Relaxed structures: Sr3NbAl2O9

One point defect at a time was put into Sr3NbAl2O9: Sr-on-Al antisite; Nb-on-Al antisite; Sr vacancy (site 2 of 2). The perfect cell has 45 atoms. Its lattice was held, and the atoms relaxed.

Sr3NbAl2O9 (P-3m1), relaxed in PBEsol:
{"group": "P-3m1", "cell": {"a": 5.441, "c": 6.699}, "sites": [["Al", "2d", "1/3", "2/3", 0.8419], ["Nb", "1b", 0, 0, 0.5], ["O", "3e", 0, 0.5, 0], ["O", "6i", 0.1702, 0.3404, 0.6709], ["Sr", "1a", 0, 0, 0], ["Sr", "2d", "1/3", "2/3", 0.3213]]}

Sr3NbAl2O9 (P-3m1), relaxed in r2SCAN+SOC:
{"group": "P-3m1", "cell": {"a": 5.456, "c": 6.716}, "sites": [["Al", "2d", "1/3", "2/3", 0.842], ["Nb", "1b", 0, 0, 0.5], ["O", "3e", 0, 0.5, 0], ["O", "6i", 0.1702, 0.3404, 0.6709], ["Sr", "1a", 0, 0, 0], ["Sr", "2d", "1/3", "2/3", 0.3218]]}

A neutral Sr-on-Al antisite in Sr3NbAl2O9 (P-3m1), 45-atom cell, relaxed in r2SCAN:
{"group": "R3", "cell": {"a": 9.45, "c": 20.149}, "sites": [["Al", "3a", 0, 0, 0.3849], ["Al", "3a", 0, 0, 0.7224], ["Al", "9b", 0.0029, 0.3452, 0.9427], ["Nb", "9b", 0.0074, 0.6736, 0.5012], ["O", "9b", 0.0054, 0.1674, 0.3319], ["O", "9b", 0.01, 0.4907, 0.2197], ["O", "9b", 0.0152, 0.5087, 0.5619], ["O", "9b", 0.1425, 0.4318, 0.6688], ["O", "9b", 0.1599, 0.0076, 0.6645], ["O", "9b", 0.1606, 0.6667, 0.7855], ["O", "9b", 0.161, 0.1599, 0.7767], ["O", "9b", 0.1629, 0.1626, 0.4419], ["O", "9b", 0.1648, 0.8311, 0.2251], ["Sr", "3a", 0, 0, 0.0416], ["Sr", "3a", 0, 0, 0.2234], ["Sr", "3a", 0, 0, 0.5547], ["Sr", "3a", 0, 0, 0.8824], ["Sr", "9b", 0.0042, 0.3354, 0.1094], ["Sr", "9b", 0.0056, 0.6583, 0.0008]]}

A neutral Sr-on-Al antisite in Sr3NbAl2O9 (P-3m1), 45-atom cell, relaxed in PBEsol:
{"group": "R3", "cell": {"a": 9.424, "c": 20.097}, "sites": [["Al", "3a", 0, 0, 0.385], ["Al", "3a", 0, 0, 0.7218], ["Al", "9b", 0.0024, 0.3442, 0.9431], ["Nb", "9b", 0.007, 0.6728, 0.5011], ["O", "9b", 0.0003, 0.5025, 0.892], ["O", "9b", 0.0008, 0.8375, 0.442], ["O", "9b", 0.0012, 0.8397, 0.7764], ["O", "9b", 0.0033, 0.1669, 0.3321], ["O", "9b", 0.004, 0.8311, 0.1188], ["O", "9b", 0.0099, 0.4907, 0.2193], ["O", "9b", 0.0169, 0.5097, 0.5621], ["O", "9b", 0.1448, 0.4286, 0.6702], ["O", "9b", 0.1606, 0.0089, 0.664], ["Sr", "3a", 0, 0, 0.0406], ["Sr", "3a", 0, 0, 0.2233], ["Sr", "3a", 0, 0, 0.5546], ["Sr", "3a", 0, 0, 0.8806], ["Sr", "9b", 0.0052, 0.3359, 0.1095], ["Sr", "9b", 0.0068, 0.6572, 0.0007]]}

A neutral Sr-on-Al antisite in Sr3NbAl2O9 (P-3m1), 45-atom cell, relaxed in r2SCAN+SOC (doubtful: this method may have relaxed the cell to another structure than the given one):
{"group": "R3", "cell": {"a": 9.45, "c": 20.149}, "sites": [["Al", "3a", 0, 0, 0.0597], ["Al", "3a", 0, 0, 0.7166], ["Al", "9b", 0.0016, 0.3252, 0.6075], ["Nb", "9b", 0.002, 0.66, 0.501], ["O", "9b", 0.0007, 0.1687, 0.6655], ["O", "9b", 0.0069, 0.4872, 0.5513], ["O", "9b", 0.0216, 0.5155, 0.8966], ["O", "9b", 0.0254, 0.1625, 0.9969], ["O", "9b", 0.1415, 0.4111, 0.0049], ["O", "9b", 0.1619, 0.6677, 0.1183], ["O", "9b", 0.1627, 0.161, 0.7759], ["O", "9b", 0.1664, 0.1565, 0.1098], ["O", "9b", 0.1666, 0.8314, 0.5595], ["Sr", "3a", 0, 0, 0.2121], ["Sr", "3a", 0, 0, 0.3719], ["Sr", "3a", 0, 0, 0.5572], ["Sr", "3a", 0, 0, 0.8855], ["Sr", "9b", 0.0076, 0.3369, 0.4441], ["Sr", "9b", 0.0096, 0.6492, 0.3344]]}

A neutral Nb-on-Al antisite in Sr3NbAl2O9 (P-3m1), 45-atom cell, relaxed in r2SCAN:
{"group": "R3", "cell": {"a": 9.45, "c": 20.149}, "sites": [["Al", "3a", 0, 0, 0.3859], ["Al", "3a", 0, 0, 0.7182], ["Al", "9b", 0.0018, 0.3395, 0.9468], ["Nb", "3a", 0, 0, 0.0494], ["Nb", "9b", 0.0059, 0.6725, 0.5022], ["O", "9b", 0.0002, 0.4979, 0.8901], ["O", "9b", 0.0003, 0.1667, 0.3336], ["O", "9b", 0.001, 0.1712, 0.9977], ["O", "9b", 0.0011, 0.8371, 0.4437], ["O", "9b", 0.1606, 0.3335, 0.5574], ["O", "9b", 0.1632, 0.162, 0.7771], ["O", "9b", 0.1637, 0.3335, 0.89], ["O", "9b", 0.1664, 0.499, 0.3335], ["O", "9b", 0.1666, 0.6671, 0.7766], ["Sr", "3a", 0, 0, 0.2283], ["Sr", "3a", 0, 0, 0.5607], ["Sr", "3a", 0, 0, 0.8864], ["Sr", "9b", 0.0001, 0.6565, 0.0006], ["Sr", "9b", 0.0009, 0.3377, 0.1078]]}

A neutral Nb-on-Al antisite in Sr3NbAl2O9 (P-3m1), 45-atom cell, relaxed in PBEsol:
{"group": "R3", "cell": {"a": 9.424, "c": 20.097}, "sites": [["Al", "3a", 0, 0, 0.386], ["Al", "3a", 0, 0, 0.7183], ["Al", "9b", 0.0019, 0.3394, 0.9468], ["Nb", "3a", 0, 0, 0.0495], ["Nb", "9b", 0.0059, 0.6723, 0.5021], ["O", "9b", 0.0002, 0.1666, 0.3336], ["O", "9b", 0.0003, 0.4981, 0.89], ["O", "9b", 0.0011, 0.837, 0.4437], ["O", "9b", 0.0012, 0.1713, 0.9978], ["O", "9b", 0.1604, 0.3336, 0.5574], ["O", "9b", 0.1631, 0.162, 0.7771], ["O", "9b", 0.1636, 0.3335, 0.89], ["O", "9b", 0.1663, 0.499, 0.3335], ["O", "9b", 0.1666, 0.6672, 0.7766], ["Sr", "3a", 0, 0, 0.2287], ["Sr", "3a", 0, 0, 0.561], ["Sr", "3a", 0, 0, 0.8864], ["Sr", "9b", 0, 0.6563, 0.0006], ["Sr", "9b", 0.001, 0.3379, 0.1075]]}

A neutral Nb-on-Al antisite in Sr3NbAl2O9 (P-3m1), 45-atom cell, relaxed in r2SCAN+SOC:
{"group": "R3", "cell": {"a": 9.45, "c": 20.149}, "sites": [["Al", "3a", 0, 0, 0.0515], ["Al", "3a", 0, 0, 0.7192], ["Al", "9b", 0.0018, 0.3395, 0.2802], ["Nb", "3a", 0, 0, 0.3827], ["Nb", "9b", 0.0059, 0.6725, 0.8355], ["O", "9b", 0.0001, 0.1666, 0.6669], ["O", "9b", 0.0003, 0.4979, 0.2234], ["O", "9b", 0.0008, 0.1711, 0.3311], ["O", "9b", 0.0011, 0.8371, 0.777], ["O", "9b", 0.1605, 0.3334, 0.8907], ["O", "9b", 0.1632, 0.1621, 0.1104], ["O", "9b", 0.1636, 0.3334, 0.2233], ["O", "9b", 0.1664, 0.499, 0.6668], ["O", "9b", 0.1665, 0.6669, 0.1099], ["Sr", "3a", 0, 0, 0.2197], ["Sr", "3a", 0, 0, 0.5617], ["Sr", "3a", 0, 0, 0.894], ["Sr", "9b", 0.0001, 0.6565, 0.3339], ["Sr", "9b", 0.0009, 0.3377, 0.4411]]}

A neutral Sr vacancy (site 2 of 2) in Sr3NbAl2O9 (P-3m1), 45-atom cell, relaxed in r2SCAN:
{"group": "R3", "cell": {"a": 9.45, "c": 20.149}, "sites": [["Al", "3a", 0, 0, 0.0531], ["Al", "3a", 0, 0, 0.3846], ["Al", "3a", 0, 0, 0.7205], ["Al", "9b", 0.0011, 0.3342, 0.9465], ["Nb", "9b", 0.0007, 0.6769, 0.1681], ["O", "9b", 0.0001, 0.837, 0.4431], ["O", "9b", 0.0006, 0.4984, 0.2236], ["O", "9b", 0.0011, 0.8345, 0.1065], ["O", "9b", 0.0011, 0.167, 0.6669], ["O", "9b", 0.0063, 0.4987, 0.5568], ["O", "9b", 0.1624, 0.4954, 0.0023], ["O", "9b", 0.1642, 0.1632, 0.7765], ["O", "9b", 0.1651, 0.3401, 0.2238], ["O", "9b", 0.1669, 0.001, 0.9993], ["Sr", "3a", 0, 0, 0.5576], ["Sr", "3a", 0, 0, 0.891], ["Sr", "9b", 0.0006, 0.6721, 0.3328], ["Sr", "9b", 0.0022, 0.3347, 0.443]]}

A neutral Sr vacancy (site 2 of 2) in Sr3NbAl2O9 (P-3m1), 45-atom cell, relaxed in PBEsol:
{"group": "R3", "cell": {"a": 9.424, "c": 20.097}, "sites": [["Al", "3a", 0, 0, 0.053], ["Al", "3a", 0, 0, 0.3847], ["Al", "3a", 0, 0, 0.7204], ["Al", "9b", 0.001, 0.3341, 0.9465], ["Nb", "9b", 0.0007, 0.6758, 0.1679], ["O", "9b", 0.0005, 0.8372, 0.4432], ["O", "9b", 0.0006, 0.4982, 0.2235], ["O", "9b", 0.001, 0.8342, 0.1064], ["O", "9b", 0.0015, 0.1672, 0.6669], ["O", "9b", 0.0066, 0.499, 0.5568], ["O", "9b", 0.1621, 0.4951, 0.0026], ["O", "9b", 0.1644, 0.163, 0.7765], ["O", "9b", 0.1654, 0.3404, 0.2237], ["O", "9b", 0.1669, 0.0012, 0.9992], ["Sr", "3a", 0, 0, 0.5578], ["Sr", "3a", 0, 0, 0.8911], ["Sr", "9b", 0.0006, 0.6723, 0.3328], ["Sr", "9b", 0.0018, 0.3347, 0.4429]]}

A neutral Sr vacancy (site 2 of 2) in Sr3NbAl2O9 (P-3m1), 45-atom cell, relaxed in r2SCAN+SOC:
{"group": "R3", "cell": {"a": 9.45, "c": 20.149}, "sites": [["Al", "3a", 0, 0, 0.0538], ["Al", "3a", 0, 0, 0.3864], ["Al", "3a", 0, 0, 0.7179], ["Al", "9b", 0.0011, 0.3342, 0.2798], ["Nb", "9b", 0.0007, 0.6768, 0.5014], ["O", "9b", 0.0001, 0.837, 0.7764], ["O", "9b", 0.0006, 0.4985, 0.5569], ["O", "9b", 0.0011, 0.8345, 0.4398], ["O", "9b", 0.0011, 0.167, 0.0003], ["O", "9b", 0.0064, 0.4987, 0.8901], ["O", "9b", 0.1625, 0.4954, 0.3356], ["O", "9b", 0.1642, 0.1632, 0.1098], ["O", "9b", 0.1651, 0.3401, 0.5571], ["O", "9b", 0.1669, 0.001, 0.3326], ["Sr", "3a", 0, 0, 0.2243], ["Sr", "3a", 0, 0, 0.891], ["Sr", "9b", 0.0006, 0.6721, 0.6662], ["Sr", "9b", 0.0022, 0.3347, 0.7763]]}
